Relaxed structures: ZrTiSi4

Films of ZrTiSi4 with (001) faces were cut to different thicknesses. Each has the bulk's composition, and bare surfaces. Indices refer to the conventional cell of the ordered crystal (P2/c). The in-plane lattice was held at the bulk's, and all atoms relaxed.

ZrTiSi4 (P2/c), relaxed in r2SCAN (VASP):
{"group": "P2/c", "cell": {"a": 4.913, "b": 8.747, "c": 4.914, "beta": 119.32}, "sites": [["Si", "4g", 0.1553, 0.3685, 0.0906], ["Si", "4g", 0.3357, 0.1192, 0.4039], ["Ti", "2e", 0, 0.1236, 0.75], ["Zr", "2f", 0.5, 0.3732, 0.75]]}

The (001) surface of ZrTiSi4 (P2/c), 4.3 Å film, relaxed in r2SCAN (VASP):
12
Lattice="4.912 0 0 0 8.7465 0 0 0 16.5004" pbc="T T F"
Si 2.942 1.682 6.745
Si 0.503 2.569 6.787
Zr 4.351 5.104 7.02
Ti 1.9 8.067 7.198
Si 4.312 7.74 7.881
Si 1.879 5.467 7.982
Si 2.913 3.279 8.519
Si 0.48 1.007 8.619
Ti 2.892 0.68 9.302
Zr 0.441 3.643 9.48
Si 4.289 6.178 9.713
Si 1.85 7.064 9.755

The (001) surface of ZrTiSi4 (P2/c), 4.3 Å film, relaxed in PBEsol (GPAW):
12
Lattice="4.8738 0 0 0 8.7245 0 0 0 16.5004" pbc="T T F"
Si 2.987 1.646 6.768
Si 0.564 2.59 6.818
Zr 4.297 5.083 7.01
Ti 1.866 8.058 7.181
Si 4.263 7.719 7.861
Si 1.844 5.461 7.968
Si 2.91 3.264 8.532
Si 0.492 1.006 8.639
Ti 2.889 0.666 9.32
Zr 0.458 3.641 9.491
Si 4.191 6.134 9.683
Si 1.768 7.079 9.732

The (001) surface of ZrTiSi4 (P2/c), 6.4 Å film, relaxed in r2SCAN (VASP):
18
Lattice="4.912 0 0 0 8.7465 0 0 0 18.6273" pbc="T T F"
Si 4.785 2.943 6.332
Si 3.235 0.95 6.641
Zr 4.388 5.502 7.386
Si 0.965 1.23 7.634
Ti 2.048 7.703 7.888
Si 3.056 3.216 7.986
Si 4.49 8.089 8.111
Si 1.929 5.265 8.347
Ti 2.995 1.143 9.314
Zr 0.539 3.223 9.314
Si 4.061 5.265 10.281
Si 1.5 8.089 10.516
Si 2.934 3.216 10.642
Ti 3.942 7.703 10.74
Si 0.113 1.23 10.993
Zr 1.602 5.502 11.241
Si 2.755 0.95 11.987
Si 1.205 2.943 12.296

The (001) surface of ZrTiSi4 (P2/c), 6.4 Å film, relaxed in PBEsol (GPAW):
18
Lattice="4.8738 0 0 0 8.7245 0 0 0 18.6273" pbc="T T F"
Si 4.794 2.959 6.381
Si 3.221 0.938 6.663
Zr 4.322 5.485 7.352
Si 0.92 1.204 7.704
Ti 2.052 7.687 7.845
Si 3 3.22 7.982
Si 4.467 8.018 8.196
Si 1.884 5.293 8.412
Ti 2.972 1.137 9.314
Zr 0.535 3.23 9.314
Si 4.06 5.293 10.215
Si 1.476 8.018 10.431
Si 2.943 3.22 10.646
Ti 3.891 7.687 10.782
Si 0.15 1.204 10.923
Zr 1.622 5.485 11.275
Si 2.723 0.938 11.964
Si 1.149 2.959 12.246

The (001) surface of ZrTiSi4 (P2/c), 8.5 Å film, relaxed in r2SCAN (VASP):
24
Lattice="4.912 0 0 0 8.7465 0 0 0 20.7542" pbc="T T F"
Si 4.694 2.829 6.458
Si 3.181 0.966 6.746
Zr 4.262 5.425 7.111
Ti 1.842 7.724 7.293
Si 0.657 1.06 7.933
Si 2.985 3.286 8.115
Si 1.828 5.49 8.448
Si 4.28 7.766 8.404
Zr 0.552 3.27 9.349
Ti 3.013 1.077 9.429
Si 4.08 5.496 9.899
Si 1.688 7.7 9.927
Si 0.588 1.047 10.827
Si 3.108 3.25 10.855
Ti 4.175 7.67 11.325
Zr 1.724 5.476 11.405
Si 0.448 3.256 12.306
Si 2.908 0.98 12.351
Si 4.204 5.46 12.639
Si 1.619 7.686 12.822
Ti 0.434 1.023 13.461
Zr 2.926 3.321 13.643
Si 4.007 7.781 14.009
Si 2.494 5.918 14.296

The (001) surface of ZrTiSi4 (P2/c), 8.5 Å film, relaxed in PBEsol (GPAW):
24
Lattice="4.8738 0 0 0 8.7245 0 0 0 20.7542" pbc="T T F"
Si 4.769 2.847 6.513
Si 3.144 0.988 6.775
Zr 4.216 5.413 7.108
Ti 1.817 7.685 7.275
Si 0.661 1.033 7.988
Si 2.945 3.263 8.098
Si 4.221 7.712 8.439
Si 1.788 5.482 8.464
Ti 3.001 1.073 9.44
Zr 0.545 3.262 9.36
Si 4.074 5.494 9.899
Si 1.685 7.671 9.921
Si 0.573 1.053 10.833
Si 3.058 3.231 10.856
Ti 4.131 7.651 11.314
Zr 1.713 5.462 11.394
Si 2.911 1.013 12.315
Si 0.47 3.242 12.29
Si 4.187 5.462 12.656
Si 1.598 7.691 12.766
Ti 0.441 1.039 13.479
Zr 2.916 3.312 13.646
Si 3.988 7.737 13.979
Si 2.363 5.877 14.241
